Relaxed structures from a DFT study of interstitial W in AlP (F-43m)

They can include metastable forms and reference structures, such as a clean host or a free molecule. Learned potentials proposed many of the starting structures, and made any amorphous part.

A periodic cell (Al27P27W, charge +4, net moment 2 μB), relaxed in r2SCAN:
55
Lattice="-8.2175 0 8.2175 0 8.2175 8.2175 -8.2175 8.2175 0" pbc="T T T"
Al -0.108 0.126 0.086
Al -2.702 2.687 0.114
Al -5.536 5.542 0.204
Al -2.647 0.113 2.666
Al -0.092 2.706 2.653
Al -5.481 2.755 2.786
Al -8.194 5.491 2.757
Al -2.777 5.477 2.781
Al -5.501 8.204 2.768
P -4.125 4.117 4.132
P -6.847 6.845 4.124
P -9.573 9.614 4.15
Al -5.487 0.172 5.493
Al -8.215 2.767 5.504
Al -2.771 2.755 5.482
Al -10.758 5.513 5.467
Al -5.489 5.478 5.494
Al -0.212 5.508 5.52
Al -8.195 8.207 5.475
Al -2.774 8.203 5.508
Al -5.497 10.755 5.475
P -6.86 4.124 6.858
P -4.125 6.842 6.859
P -9.571 6.893 6.884
P -12.318 9.606 6.887
P -6.872 9.568 6.893
P -9.626 12.3 6.89
Al -5.503 2.763 8.207
Al -8.211 5.477 8.211
Al -2.775 5.484 8.217
Al -10.957 8.236 8.244
Al -5.479 8.188 8.217
Al -8.235 10.949 8.24
P -9.617 4.163 9.593
P -12.31 6.883 9.622
P -6.889 6.875 9.588
P -15.048 9.606 9.606
P -9.598 9.601 9.6
P -4.161 9.586 9.608
P -12.326 12.304 9.586
P -6.865 12.297 9.613
P -9.593 15.042 9.593
Al -5.455 5.521 10.792
Al -8.241 8.236 10.96
Al -10.959 10.954 10.957
P -9.62 6.885 12.318
P -12.309 9.569 12.311
P -6.889 9.606 12.326
P -9.57 12.315 12.3
P -12.328 15.066 12.328
P -15.066 12.312 12.378
W -13.712 13.704 13.713
P -12.336 12.348 15.034
P -9.632 9.627 15.05
P -15.104 15.056 15.109

A periodic cell (Al27P27W, charge +2, net moment 2 μB), relaxed in r2SCAN with forces of up to 0.17 eV/Å left:
55
Lattice="-8.2175 0 8.2175 0 8.2175 8.2175 -8.2175 8.2175 0" pbc="T T T"
Al -0.019 2.697 2.716
Al -2.759 5.459 2.733
Al -5.514 8.211 2.71
P -4.123 4.096 4.097
P -6.857 6.832 4.099
P -9.6 9.576 4.112
Al -8.227 8.196 5.438
Al -2.758 2.73 5.464
Al -5.486 5.458 5.463
Al -0.019 5.484 5.496
Al -2.731 8.205 5.486
Al -10.86 5.617 5.568
Al -5.644 10.826 5.57
P -6.855 4.093 6.832
P -4.119 6.827 6.833
P -12.33 9.576 6.838
P -9.6 12.303 6.838
P -9.529 6.875 6.908
P -6.901 9.501 6.905
Al -5.506 2.698 8.206
Al -8.215 5.41 8.222
Al -11.003 8.194 8.207
Al -5.441 8.184 8.224
Al -0.015 8.205 8.205
Al -2.738 10.922 8.202
Al -8.226 10.967 8.208
Al -10.94 13.699 8.206
Al -5.515 13.702 8.199
P -6.887 6.855 9.545
P -9.531 9.498 9.528
P -9.607 4.094 9.582
P -12.341 6.832 9.581
P -15.089 9.573 9.569
P -4.122 9.581 9.583
P -12.312 12.297 9.608
P -6.86 12.311 9.578
P -9.597 15.064 9.572
Al -10.852 10.819 10.802
Al -5.571 5.557 10.883
Al -2.724 8.212 10.932
Al -5.487 10.949 10.949
Al -8.237 13.702 10.925
Al -8.213 8.182 10.989
P -9.605 6.829 12.315
P -12.334 9.636 12.316
P -6.856 9.58 12.311
P -15.06 12.302 12.339
W -12.331 12.312 12.323
P -9.661 12.303 12.306
P -12.321 15.043 12.333
Al -5.51 8.212 13.71
Al -8.235 10.92 13.699
P -12.348 12.306 14.989
P -9.597 9.572 15.058
P -15.085 15.065 15.057

A periodic cell (Al27P27W), relaxed in r2SCAN with forces of up to 0.19 eV/Å left:
55
Lattice="-8.2175 0 8.2175 0 8.2175 8.2175 -8.2175 8.2175 0" pbc="T T T"
Al -2.74 5.477 2.742
P -4.108 4.105 4.112
P -6.848 6.843 4.101
P -9.588 9.585 4.111
Al -5.478 5.477 5.479
Al -8.216 8.207 5.455
Al -10.952 10.952 5.486
Al -10.886 5.55 5.553
Al -5.555 10.874 5.559
P -6.843 4.101 6.845
P -4.099 6.842 6.849
P -12.326 9.585 6.85
P -9.554 6.868 6.882
P -6.874 9.546 6.881
P -9.584 12.327 6.854
Al -8.218 0.011 8.216
Al -8.216 5.44 8.222
Al -10.982 8.206 8.221
Al -5.447 8.207 8.222
Al -13.687 10.952 8.238
Al -8.216 10.971 8.221
Al -10.944 13.694 8.241
P -9.592 4.1 9.596
P -12.336 6.844 9.591
P -6.877 6.871 9.558
P -9.556 9.546 9.562
P -15.07 9.593 9.586
P -4.105 9.586 9.594
P -12.315 12.334 9.613
P -6.852 12.33 9.588
P -9.58 15.085 9.579
Al -5.547 5.55 10.889
Al -10.88 10.875 10.879
Al -8.241 13.697 10.946
Al -13.7 8.233 10.955
Al -8.216 8.206 10.988
Al -16.416 10.953 10.97
Al -5.482 10.954 10.956
Al -10.955 16.411 10.962
P -9.588 6.842 12.338
P -12.33 9.614 12.324
P -6.846 9.586 12.331
P -15.037 12.335 12.34
W -12.328 12.338 12.326
P -9.615 12.338 12.314
P -12.327 15.042 12.331
Al -10.957 8.232 13.698
Al -8.236 10.955 13.688
Al -16.413 13.692 13.709
Al -13.695 16.414 13.701
P -12.342 12.339 15.042
P -9.59 9.595 15.066
P -15.074 15.081 15.073
Al -10.967 10.956 16.42
Al -13.709 13.696 16.418

A periodic cell (Al27P27W, charge -2), relaxed in r2SCAN with forces of up to 0.17 eV/Å left:
55
Lattice="-8.2175 0 8.2175 0 8.2175 8.2175 -8.2175 8.2175 0" pbc="T T T"
Al -5.473 2.746 2.744
P -4.107 4.127 4.109
P -6.857 6.84 4.11
P -9.587 9.595 4.105
Al -2.743 2.747 5.479
Al -5.475 5.476 5.488
Al -13.668 8.208 5.481
Al -8.216 8.209 5.457
Al -2.776 8.214 5.467
Al -10.904 5.568 5.558
Al -5.495 10.831 5.596
P -12.31 9.598 6.844
P -9.582 12.341 6.848
P -6.849 4.088 6.855
P -9.538 6.868 6.869
P -4.119 6.855 6.853
P -6.894 9.549 6.898
Al -8.218 0.012 8.216
Al -8.216 5.435 8.222
Al -13.681 5.484 8.205
Al -2.754 5.482 8.235
Al -10.976 8.209 8.214
Al -5.454 8.209 8.228
Al -13.665 10.939 8.245
Al -2.77 10.943 8.195
Al -8.215 10.978 8.222
P -9.538 9.55 9.547
P -9.585 4.088 9.586
P -12.316 6.858 9.584
P -6.895 6.869 9.571
P -15.058 9.578 9.599
P -4.119 9.596 9.595
P -12.324 12.34 9.605
P -6.853 12.342 9.594
P -9.592 15.089 9.575
Al -10.94 10.833 10.841
Al -5.538 5.562 10.888
Al -10.959 5.477 10.95
Al -13.664 8.214 10.97
Al -8.214 8.207 10.986
Al -2.763 8.207 10.965
Al -16.394 10.951 10.974
Al -8.259 13.694 10.956
P -9.578 6.84 12.33
P -12.33 9.609 12.326
P -6.846 9.594 12.336
W -12.327 12.336 12.326
P -9.639 12.323 12.295
P -12.327 15.054 12.329
P -15.014 12.317 12.362
Al -8.256 10.953 13.685
Al -16.394 13.69 13.702
P -12.332 12.343 15.05
P -9.601 9.581 15.054
P -15.062 15.086 15.078

A periodic cell (Al27P27W, charge -2, net moment 2 μB), relaxed in r2SCAN:
55
Lattice="-8.2175 0 8.2175 0 8.2175 8.2175 -8.2175 8.2175 0" pbc="T T T"
Al -0.031 0.023 0.017
Al -0.019 2.75 2.736
Al -5.489 8.213 2.731
P -4.102 4.103 4.111
P -6.853 6.841 4.112
P -9.587 9.59 4.096
Al -5.477 5.468 5.485
Al -13.686 8.184 5.502
Al -8.233 8.213 5.476
Al -2.725 8.203 5.483
Al -10.945 10.94 5.488
Al -5.499 10.907 5.452
P -9.595 6.843 6.845
P -9.565 12.321 6.847
P -6.851 4.107 6.865
P -4.101 6.836 6.859
P -12.328 9.584 6.858
P -6.853 9.566 6.851
Al -8.224 5.485 8.232
Al -10.962 8.203 8.218
Al -5.477 8.208 8.23
Al -13.692 10.948 8.242
Al -8.206 10.948 8.22
Al -10.935 13.678 8.228
P -9.605 4.109 9.581
P -12.339 6.846 9.584
P -6.831 6.833 9.603
P -15.084 9.598 9.601
P -9.579 9.574 9.602
P -4.108 9.607 9.569
P -12.318 12.33 9.604
P -6.844 12.331 9.582
P -9.586 15.064 9.591
Al -2.735 8.23 10.929
Al -10.955 5.487 10.957
Al -8.196 8.195 10.979
Al -5.483 10.946 10.956
Al -10.956 10.953 10.971
Al -13.664 13.694 10.998
Al -8.224 13.686 10.952
P -12.268 15.186 12.248
P -9.571 6.831 12.342
P -12.318 9.56 12.321
P -6.836 9.579 12.346
P -15.104 12.253 12.26
P -9.594 12.335 12.336
Al -8.223 10.95 13.699
Al -16.389 13.696 13.727
W -13.689 13.68 13.713
Al -10.979 13.741 13.651
P -9.61 9.608 15.071
P -12.316 12.282 15.084
P -15.157 15.186 15.139
Al -10.972 10.974 16.425
Al -13.749 13.743 16.416

A periodic cell (Al27P27W, charge +6), relaxed in r2SCAN with forces of up to 0.26 eV/Å left:
55
Lattice="-8.2175 0 8.2175 0 8.2175 8.2175 -8.2175 8.2175 0" pbc="T T T"
Al -0.122 0.118 0.127
Al -2.601 2.597 0.119
Al -5.462 5.482 0.253
Al -2.6 0.112 2.605
Al -0.115 2.596 2.607
Al -5.449 2.752 2.757
Al -2.756 5.445 2.758
Al -8.168 5.47 2.766
Al -5.477 8.165 2.768
P -4.1 4.099 4.105
P -6.823 6.818 4.115
P -9.567 9.567 4.155
Al -5.47 0.256 5.467
Al -8.178 2.75 5.485
Al -2.754 2.752 5.456
Al -10.682 5.478 5.476
Al -5.464 5.45 5.471
Al -0.25 5.482 5.461
Al -8.168 8.165 5.462
Al -2.761 8.168 5.479
Al -5.468 10.683 5.469
P -6.832 4.099 6.833
P -4.106 6.822 6.826
P -9.546 6.875 6.886
P -6.867 9.55 6.874
P -12.275 9.604 6.88
P -9.596 12.282 6.867
Al -5.483 2.751 8.181
Al -8.179 5.442 8.182
Al -2.76 5.471 8.174
Al -10.923 8.229 8.231
Al -5.451 8.168 8.174
Al -8.215 10.935 8.219
P -6.885 6.88 9.544
P -9.576 4.132 9.58
P -12.269 6.877 9.608
P -15.003 9.569 9.589
P -9.577 9.598 9.574
P -4.143 9.57 9.572
P -12.287 12.281 9.555
P -6.863 12.281 9.599
P -9.575 14.99 9.581
Al -5.475 5.481 10.682
Al -8.231 8.232 10.922
Al -10.933 10.934 10.935
P -9.606 6.879 12.267
P -12.282 9.551 12.283
P -6.878 9.607 12.271
P -9.553 12.281 12.289
P -15.009 12.347 12.364
P -12.352 15.006 12.36
W -13.682 13.676 13.688
P -9.584 9.57 15.008
P -12.357 12.346 15.012
P -15.013 15.006 15.014

A periodic cell (Al27P27W, charge -1, net moment 1 μB), relaxed in r2SCAN with forces of up to 0.17 eV/Å left:
55
Lattice="-8.2175 0 8.2175 0 8.2175 8.2175 -8.2175 8.2175 0" pbc="T T T"
Al -5.478 2.742 2.74
Al -2.741 5.478 2.737
P -4.107 4.116 4.111
P -6.853 6.839 4.104
P -9.588 9.591 4.109
Al -5.476 5.477 5.484
Al -13.684 8.204 5.481
Al -8.215 8.207 5.455
Al -2.759 8.223 5.471
Al -10.954 10.959 5.484
Al -10.894 5.56 5.555
Al -5.524 10.852 5.578
P -6.846 4.096 6.848
P -12.316 9.59 6.847
P -4.105 6.847 6.851
P -9.546 6.87 6.875
P -6.885 9.549 6.89
P -9.582 12.337 6.851
Al -8.218 0.015 8.215
Al -8.217 5.438 8.222
Al -10.978 8.207 8.221
Al -5.451 8.207 8.223
Al -13.679 10.944 8.238
Al -2.757 10.949 8.2
Al -8.216 10.976 8.221
Al -10.957 13.694 8.242
P -9.588 4.095 9.593
P -12.33 6.849 9.588
P -6.887 6.87 9.565
P -15.061 9.584 9.594
P -9.546 9.55 9.554
P -4.112 9.591 9.594
P -12.324 12.334 9.609
P -6.853 12.337 9.592
P -9.585 15.089 9.576
Al -5.542 5.557 10.888
Al -10.91 10.853 10.861
Al -13.682 8.223 10.966
Al -8.217 8.205 10.986
Al -16.405 10.95 10.971
Al -8.253 13.694 10.952
Al -10.966 16.419 10.963
P -9.584 6.839 12.335
P -12.33 9.613 12.325
P -6.847 9.591 12.33
P -15.025 12.323 12.349
W -12.327 12.34 12.326
P -9.626 12.328 12.307
P -12.328 15.051 12.33
Al -8.245 10.952 13.688
Al -16.401 13.69 13.704
P -12.334 12.341 15.046
P -9.599 9.587 15.058
P -15.069 15.085 15.076
Al -13.697 13.697 16.418

A periodic cell (Al27P27W, charge +1, net moment 1 μB), relaxed in r2SCAN:
55
Lattice="-8.2175 0 8.2175 0 8.2175 8.2175 -8.2175 8.2175 0" pbc="T T T"
Al -2.758 5.465 2.737
Al -8.223 10.936 2.733
P -4.12 4.093 4.101
P -6.85 6.829 4.085
P -9.604 9.575 4.099
Al -8.239 8.178 5.429
Al -2.752 2.724 5.47
Al -10.881 5.545 5.544
Al -5.48 5.465 5.464
Al -8.216 13.684 5.494
Al -5.637 10.864 5.611
P -6.847 4.089 6.827
P -4.097 6.829 6.83
P -12.344 9.576 6.834
P -9.596 12.308 6.841
P -9.557 6.853 6.884
P -6.915 9.48 6.9
Al -8.227 5.41 8.21
Al -11.014 8.18 8.199
Al -5.442 8.178 8.219
Al -13.707 10.939 8.218
Al -2.75 10.939 8.199
Al -8.228 10.953 8.211
Al -10.94 13.683 8.225
Al -5.517 13.687 8.194
P -6.899 6.855 9.538
P -9.542 9.482 9.522
P -9.611 4.089 9.59
P -12.357 6.83 9.587
P -15.08 9.59 9.576
P -4.114 9.575 9.583
P -12.312 12.303 9.611
P -6.86 12.309 9.577
P -9.589 15.072 9.568
Al -10.817 10.869 10.811
Al -5.573 5.541 10.874
Al -13.714 8.236 10.945
Al -5.486 10.942 10.949
Al -8.239 13.689 10.922
Al -10.956 16.409 10.942
Al -8.219 8.178 10.992
P -9.608 6.829 12.336
P -6.854 9.576 12.319
P -12.34 9.674 12.316
P -15.049 12.302 12.342
W -12.337 12.309 12.318
P -9.622 12.309 12.292
P -12.337 15.032 12.318
Al -10.963 8.239 13.688
Al -8.234 10.937 13.686
Al -13.717 16.409 13.694
P -12.365 12.307 15.023
P -9.597 9.59 15.057
P -15.087 15.071 15.063
Al -8.228 8.223 16.425

A periodic cell (Al27P27W, charge +3, net moment 3 μB), relaxed in r2SCAN with forces of up to 0.18 eV/Å left:
55
Lattice="-8.2175 0 8.2175 0 8.2175 8.2175 -8.2175 8.2175 0" pbc="T T T"
Al -0.022 2.689 2.703
Al -2.757 5.453 2.74
Al -5.523 8.189 2.698
P -4.121 4.094 4.097
P -6.853 6.827 4.109
P -9.605 9.578 4.109
Al -8.228 8.201 5.424
Al -2.759 2.734 5.462
Al -5.48 5.452 5.463
Al -0.019 5.49 5.501
Al -2.718 8.193 5.502
Al -10.836 5.599 5.604
Al -5.622 10.81 5.601
P -6.856 4.098 6.834
P -4.124 6.829 6.834
P -12.33 9.577 6.832
P -9.601 12.305 6.834
P -9.529 6.897 6.909
P -6.918 9.508 6.901
Al -5.516 2.691 8.198
Al -8.228 5.409 8.209
Al -2.719 5.489 8.198
Al -11.014 8.2 8.209
Al -5.441 8.201 8.208
Al -2.721 10.906 8.218
Al -8.228 10.98 8.209
Al -5.524 13.711 8.221
Al -8.227 16.416 8.213
P -6.928 6.899 9.508
P -9.537 9.507 9.518
P -9.604 4.098 9.582
P -12.33 6.828 9.584
P -15.082 9.57 9.572
P -4.127 9.576 9.585
P -12.329 12.308 9.633
P -6.854 12.302 9.583
P -9.594 15.054 9.571
Al -5.622 5.598 10.817
Al -10.836 10.809 10.815
Al -2.718 8.21 10.918
Al -8.216 13.71 10.914
Al -8.229 8.2 10.995
Al -5.483 10.946 10.957
P -9.603 6.829 12.314
P -12.339 9.625 12.315
P -6.855 9.575 12.311
P -15.024 12.306 12.325
W -12.335 12.313 12.32
P -9.651 12.313 12.308
P -12.333 15.001 12.318
Al -5.519 8.208 13.717
Al -8.221 10.908 13.715
P -12.346 12.311 15.006
P -9.588 9.564 15.065
P -15.084 15.057 15.062

A periodic cell (Al27P27W, charge +5, net moment 1 μB), relaxed in r2SCAN:
55
Lattice="-8.2175 0 8.2175 0 8.2175 8.2175 -8.2175 8.2175 0" pbc="T T T"
Al -0.131 0.132 0.126
Al -2.662 2.677 0.114
Al -5.503 5.52 0.253
Al -2.638 0.13 2.635
Al -0.12 2.668 2.65
Al -5.472 2.764 2.782
Al -8.196 5.489 2.783
Al -2.777 5.474 2.78
Al -5.502 8.199 2.781
P -4.127 4.124 4.129
P -6.85 6.847 4.132
P -9.592 9.598 4.166
Al -5.502 0.211 5.49
Al -8.204 2.765 5.509
Al -2.779 2.767 5.478
Al -10.732 5.508 5.486
Al -5.49 5.48 5.493
Al -0.239 5.522 5.495
Al -8.198 8.198 5.483
Al -2.777 8.201 5.505
Al -5.488 10.736 5.487
P -6.857 4.125 6.855
P -4.129 6.849 6.851
P -9.571 6.895 6.899
P -12.314 9.611 6.888
P -6.884 9.575 6.89
P -9.616 12.306 6.881
Al -5.508 2.768 8.202
Al -8.206 5.473 8.207
Al -2.779 5.491 8.198
Al -10.951 8.246 8.247
Al -5.476 8.199 8.203
Al -8.237 10.954 8.241
P -9.602 4.167 9.602
P -12.298 6.897 9.629
P -6.901 6.9 9.57
P -15.039 9.602 9.61
P -9.604 9.616 9.598
P -4.159 9.6 9.593
P -12.318 12.307 9.578
P -6.88 12.299 9.624
P -9.598 15.02 9.602
Al -5.493 5.514 10.738
Al -8.251 8.249 10.948
Al -10.961 10.957 10.961
P -9.627 6.9 12.299
P -12.308 9.571 12.309
P -6.894 9.614 12.307
P -9.574 12.302 12.315
P -15.039 12.33 12.38
P -12.333 15.01 12.357
W -13.71 13.699 13.708
P -9.614 9.607 15.044
P -12.367 12.346 15.046
P -15.068 15.012 15.093

A periodic cell (Al64P64W, charge +2, net moment 2 μB), relaxed in r2SCAN:
129
Lattice="-10.9567 0 10.9567 0 10.9567 10.9567 -10.9567 10.9567 0" pbc="T T T"
Al -0.012 0.013 0.011
Al -2.73 2.732 0.01
Al -2.729 0.013 2.728
Al -5.468 2.745 2.739
Al -0.011 2.731 2.729
Al -8.216 5.486 2.744
Al -2.744 5.469 2.74
Al -10.955 8.228 2.741
Al -5.485 8.218 2.744
Al -8.227 10.956 2.741
P -4.11 4.112 4.111
P -6.849 6.851 4.111
P -9.587 9.589 4.11
P -12.326 12.329 4.109
Al -5.454 0.012 5.46
Al -2.74 2.742 5.47
Al -8.215 2.752 5.482
Al -10.951 5.485 5.48
Al -5.48 5.481 5.479
Al -0.006 5.455 5.463
Al -8.218 8.219 5.478
Al -2.749 8.217 5.483
Al -10.956 10.956 5.47
Al -5.483 10.952 5.48
P -6.847 4.116 6.85
P -9.585 6.851 6.847
P -4.113 6.85 6.849
P -12.331 9.582 6.845
P -6.849 9.588 6.847
P -15.068 12.334 6.85
P -9.58 12.332 6.844
P -12.33 15.07 6.85
Al -8.238 0.011 8.238
Al -10.956 2.745 8.228
Al -5.48 2.751 8.217
Al -8.217 5.482 8.217
Al -2.746 5.484 8.216
Al -10.951 8.217 8.213
Al -5.48 8.219 8.217
Al -13.668 10.985 8.198
Al -8.216 10.952 8.213
Al -2.743 10.956 8.228
Al -10.987 13.665 8.197
Al -16.321 8.39 8.322
Al -8.384 16.311 8.331
P -9.585 4.113 9.587
P -12.327 6.845 9.575
P -6.847 6.85 9.585
P -9.586 9.588 9.586
P -4.111 9.587 9.587
P -17.805 12.333 9.584
P -12.326 12.325 9.599
P -6.844 12.329 9.576
P -15.067 15.071 9.588
P -12.326 17.809 9.582
P -14.981 9.656 9.67
P -9.659 14.977 9.671
Al -8.213 8.216 10.95
Al -8.226 2.743 10.957
Al -10.956 5.469 10.954
Al -5.481 5.483 10.952
Al -13.66 8.187 10.991
Al -2.742 8.226 10.956
Al -10.949 10.95 10.956
Al -16.456 10.984 10.982
Al -5.469 10.956 10.954
Al -13.701 13.704 10.953
Al -8.188 13.659 10.992
Al -10.982 16.457 10.983
P -12.327 4.112 12.326
P -15.078 6.847 12.325
P -9.578 6.846 12.325
P -17.809 9.581 12.319
P -12.319 9.589 12.333
P -6.844 9.581 12.327
P -20.543 12.329 12.327
P -15.056 12.324 12.325
P -9.588 12.32 12.336
P -4.11 12.33 12.325
P -17.806 15.073 12.328
P -12.323 15.061 12.327
P -6.847 15.078 12.325
P -15.072 17.809 12.33
P -9.579 17.813 12.319
P -12.327 20.545 12.326
Al -10.975 8.19 13.678
Al -13.697 10.95 13.703
Al -8.191 10.975 13.681
Al -16.457 13.664 13.666
Al -10.948 13.7 13.703
Al -19.19 16.416 13.699
Al -13.666 16.457 13.669
Al -16.415 19.194 13.702
P -9.64 9.637 15.011
P -14.978 14.976 14.989
P -12.331 6.847 15.074
P -15.068 9.588 15.065
P -17.81 12.333 15.074
P -12.316 12.319 15.062
P -6.846 12.335 15.072
P -20.555 15.062 15.057
P -9.586 15.072 15.065
P -17.788 17.792 15.113
P -12.332 17.812 15.075
P -15.06 20.56 15.057
Al -16.307 16.305 16.28
Al -8.315 8.333 16.358
Al -19.19 13.713 16.422
Al -13.713 19.194 16.421
Al -10.972 10.974 16.458
Al -13.658 13.658 16.463
P -12.328 9.584 17.807
P -15.075 12.328 17.807
P -9.583 12.334 17.806
P -17.8 15.146 17.806
P -12.326 15.076 17.806
P -20.514 17.792 17.819
W -17.802 17.808 17.809
P -15.142 17.799 17.801
P -17.791 20.532 17.816
Al -10.958 8.24 19.193
Al -16.419 13.708 19.187
Al -13.707 16.418 19.185
P -12.328 12.329 20.543
P -17.808 17.8 20.462
P -20.555 20.561 20.548
P -15.058 15.061 20.55
Al -16.423 16.42 21.901
Al -19.191 19.194 21.894

A periodic cell (Al64P64W), relaxed in r2SCAN:
129
Lattice="-10.9567 0 10.9567 0 10.9567 10.9567 -10.9567 10.9567 0" pbc="T T T"
Al -0.005 0.007 0.003
Al -2.738 2.741 0.001
Al -2.735 0.008 2.733
Al -5.479 2.74 2.741
Al -0.004 2.74 2.736
Al -2.743 5.478 2.742
Al -10.958 8.219 2.739
Al -5.482 8.216 2.734
Al -8.222 10.955 2.74
P -4.111 4.111 4.111
P -6.848 6.848 4.108
P -9.587 9.585 4.109
P -12.326 12.33 4.109
Al -2.741 2.74 5.479
Al -10.961 5.48 5.479
Al -5.48 5.479 5.48
Al -8.218 8.216 5.478
Al -2.733 8.215 5.481
Al -10.957 10.954 5.474
Al -5.481 10.961 5.481
P -6.848 4.108 6.847
P -9.588 6.849 6.848
P -4.108 6.849 6.847
P -12.331 9.58 6.837
P -6.848 9.587 6.847
P -15.071 12.322 6.843
P -9.581 12.329 6.837
P -12.324 15.07 6.845
Al -10.955 2.739 8.218
Al -5.479 2.735 8.216
Al -8.217 5.479 8.216
Al -2.736 5.48 8.218
Al -10.962 8.216 8.213
Al -5.479 8.216 8.216
Al -13.679 10.968 8.201
Al -8.215 10.961 8.214
Al -2.74 10.954 8.22
Al -10.971 13.675 8.201
Al -16.35 8.305 8.303
Al -8.308 16.346 8.308
P -9.586 4.11 9.585
P -12.332 6.84 9.578
P -6.849 6.849 9.587
P -15.017 9.631 9.636
P -9.579 9.58 9.579
P -4.11 9.585 9.585
P -17.808 12.322 9.583
P -12.326 12.324 9.591
P -6.838 12.329 9.579
P -9.635 15.013 9.636
P -15.07 15.07 9.583
P -12.323 17.81 9.584
Al -10.948 10.946 10.948
Al -8.218 2.739 10.955
Al -10.955 5.476 10.954
Al -5.479 5.48 10.959
Al -13.679 8.198 10.973
Al -8.214 8.216 10.962
Al -2.739 8.217 10.957
Al -16.45 10.969 10.974
Al -5.475 10.954 10.955
Al -13.702 13.699 10.95
Al -8.201 13.675 10.972
Al -10.972 16.447 10.973
P -12.328 4.115 12.326
P -15.075 6.84 12.321
P -9.579 6.839 12.331
P -17.815 9.581 12.321
P -12.326 9.591 12.325
P -6.837 9.58 12.331
P -20.544 12.33 12.327
P -15.06 12.324 12.327
P -9.592 12.324 12.326
P -4.112 12.331 12.324
P -17.808 15.07 12.328
P -12.327 15.058 12.327
P -6.844 15.071 12.323
P -15.07 17.81 12.329
P -9.584 17.811 12.323
P -12.327 20.547 12.325
Al -10.973 8.198 13.679
Al -13.704 10.945 13.704
Al -8.2 10.969 13.679
Al -16.452 13.675 13.68
Al -10.949 13.7 13.703
Al -19.165 16.436 13.723
Al -13.68 16.448 13.68
Al -8.218 16.437 13.692
Al -16.431 19.171 13.725
P -9.635 9.632 15.017
P -15.016 15.011 15.016
P -12.32 6.84 15.074
P -15.073 9.58 15.073
P -17.815 12.33 15.072
P -12.327 12.324 15.06
P -6.842 12.321 15.071
P -20.551 15.067 15.059
P -9.583 15.07 15.071
P -17.799 17.809 15.102
P -12.33 17.811 15.07
P -15.06 20.559 15.056
Al -16.345 16.346 16.343
Al -8.302 8.304 16.35
Al -10.973 10.969 16.45
Al -19.174 13.727 16.436
Al -8.216 13.691 16.436
Al -21.884 16.437 16.446
Al -13.727 19.173 16.43
Al -16.438 21.885 16.44
Al -13.68 13.675 16.451
P -12.321 9.58 17.814
P -15.073 12.33 17.814
P -9.582 12.322 17.808
P -17.807 15.107 17.802
P -12.33 15.071 17.809
P -20.506 17.81 17.811
W -17.805 17.807 17.803
P -15.104 17.811 17.796
P -17.807 20.51 17.806
Al -16.439 13.727 19.17
Al -13.726 16.438 19.164
Al -21.885 19.171 19.178
Al -19.172 21.889 19.173
P -12.329 12.33 20.542
P -15.062 15.067 20.547
P -17.813 17.813 20.506
P -20.552 20.557 20.549
Al -16.446 16.439 21.883
Al -19.18 19.173 21.885
